Relaxed structures: ZnO

The crystal structure of ZnO was changed from wurtzite to P42/mnm or zinc blende. The composition was held, and the atoms and the lattice relaxed within each structure's symmetry.

ZnO (P42/mnm), relaxed in LDA (Quantum ESPRESSO):
{"group": "P4_2/mnm", "cell": {"a": 5.44, "c": 3.211}, "sites": [["O", "4f", 0.1822, 0.8178, 0.5], ["Zn", "4g", 0.1824, 0.1824, 0.5]]}
